Relaxed structures: TaSeS

In TaSeS, every Ta atom was replaced by V or Nb. Each began in the structure of TaSeS, and the atoms and the lattice relaxed within its symmetry.

VSeS (Pm), spin-polarized, relaxed in r2SCAN+D3(BJ) (VASP):
{"group": "Pm", "cell": {"a": 5.699, "b": 3.268, "c": 12.277, "beta": 99.56}, "sites": [["S", "1a", 0.2949, 0, 0.8807], ["S", "1a", 0.5411, 0, 0.6157], ["S", "1b", 0.2056, 0.5, 0.1196], ["S", "1b", 0.9585, 0.5, 0.3831], ["Se", "1a", 0.4506, 0, 0.3647], ["Se", "1a", 0.7165, 0, 0.1269], ["Se", "1b", 0.0477, 0.5, 0.6341], ["Se", "1b", 0.7841, 0.5, 0.8734], ["V", "1a", 0.0204, 0, 0.9986], ["V", "1a", 0.1665, 0, 0.4995], ["V", "1b", 0.4805, 0.5, 0.0019], ["V", "1b", 0.6662, 0.5, 0.4989]]}

VSeS (Pm), spin-polarized, relaxed in rev-vdW-DF2 (VASP):
{"group": "Pm", "cell": {"a": 5.609, "b": 3.24, "c": 12.165, "beta": 100.06}, "sites": [["S", "1a", 0.2919, 0, 0.8805], ["S", "1a", 0.5455, 0, 0.6165], ["S", "1b", 0.2067, 0.5, 0.1213], ["S", "1b", 0.9572, 0.5, 0.3809], ["Se", "1a", 0.4475, 0, 0.3611], ["Se", "1a", 0.7195, 0, 0.1347], ["Se", "1b", 0.0526, 0.5, 0.6365], ["Se", "1b", 0.779, 0.5, 0.8671], ["V", "1a", 0.0132, 0, 0.9997], ["V", "1a", 0.1668, 0, 0.4985], ["V", "1b", 0.4856, 0.5, 0.0025], ["V", "1b", 0.667, 0.5, 0.498]]}

NbSeS (Pm), relaxed in r2SCAN+D3(BJ) (VASP):
{"group": "Pm", "cell": {"a": 5.892, "b": 3.415, "c": 12.434, "beta": 100.25}, "sites": [["Nb", "1a", 0.0052, 0, 0], ["Nb", "1a", 0.1601, 0, 0.4981], ["Nb", "1b", 0.4915, 0.5, 0.0029], ["Nb", "1b", 0.676, 0.5, 0.4977], ["S", "1a", 0.2888, 0, 0.8785], ["S", "1a", 0.5447, 0, 0.6179], ["S", "1b", 0.2075, 0.5, 0.1243], ["S", "1b", 0.9577, 0.5, 0.3749], ["Se", "1a", 0.4486, 0, 0.3608], ["Se", "1a", 0.7183, 0, 0.1383], ["Se", "1b", 0.0565, 0.5, 0.6396], ["Se", "1b", 0.7776, 0.5, 0.8642]]}

NbSeS (Pm), relaxed in rev-vdW-DF2 (VASP):
{"group": "Pm", "cell": {"a": 5.869, "b": 3.397, "c": 12.408, "beta": 100.26}, "sites": [["Nb", "1a", 0.006, 0, 0.0003], ["Nb", "1a", 0.1627, 0, 0.4978], ["Nb", "1b", 0.492, 0.5, 0.0032], ["Nb", "1b", 0.6724, 0.5, 0.4974], ["S", "1a", 0.288, 0, 0.8763], ["S", "1a", 0.5462, 0, 0.6201], ["S", "1b", 0.2087, 0.5, 0.1269], ["S", "1b", 0.9562, 0.5, 0.3735], ["Se", "1a", 0.4475, 0, 0.3577], ["Se", "1a", 0.7201, 0, 0.1415], ["Se", "1b", 0.0562, 0.5, 0.641], ["Se", "1b", 0.7763, 0.5, 0.8615]]}

VSeS (Pm), held on the lattice of TaSeS, spin-polarized, relaxed in r2SCAN+D3(BJ) (VASP):
{"group": "Pm", "cell": {"a": 5.886, "b": 3.408, "c": 12.537, "beta": 100.11}, "sites": [["S", "1a", 0.2955, 0, 0.8857], ["S", "1a", 0.5434, 0, 0.6112], ["S", "1b", 0.2012, 0.5, 0.1145], ["S", "1b", 0.9604, 0.5, 0.3877], ["Se", "1a", 0.4522, 0, 0.3687], ["Se", "1a", 0.7124, 0, 0.1204], ["Se", "1b", 0.05, 0.5, 0.6302], ["Se", "1b", 0.7843, 0.5, 0.8799], ["V", "1a", 0.0222, 0, 0.9963], ["V", "1a", 0.1681, 0, 0.4997], ["V", "1b", 0.4747, 0.5, 0.004], ["V", "1b", 0.6679, 0.5, 0.4989]]}

VSeS (Pm), held on the lattice of TaSeS, spin-polarized, relaxed in rev-vdW-DF2 (VASP):
{"group": "Pm", "cell": {"a": 5.873, "b": 3.401, "c": 12.494, "beta": 100.2}, "sites": [["S", "1a", 0.2948, 0, 0.8857], ["S", "1a", 0.543, 0, 0.6101], ["S", "1b", 0.2038, 0.5, 0.1173], ["S", "1b", 0.9591, 0.5, 0.3861], ["Se", "1a", 0.4508, 0, 0.3659], ["Se", "1a", 0.7145, 0, 0.1244], ["Se", "1b", 0.0504, 0.5, 0.6303], ["Se", "1b", 0.7839, 0.5, 0.8787], ["V", "1a", 0.0234, 0, 0.9994], ["V", "1a", 0.1666, 0, 0.4974], ["V", "1b", 0.4752, 0.5, 0.0039], ["V", "1b", 0.6668, 0.5, 0.498]]}
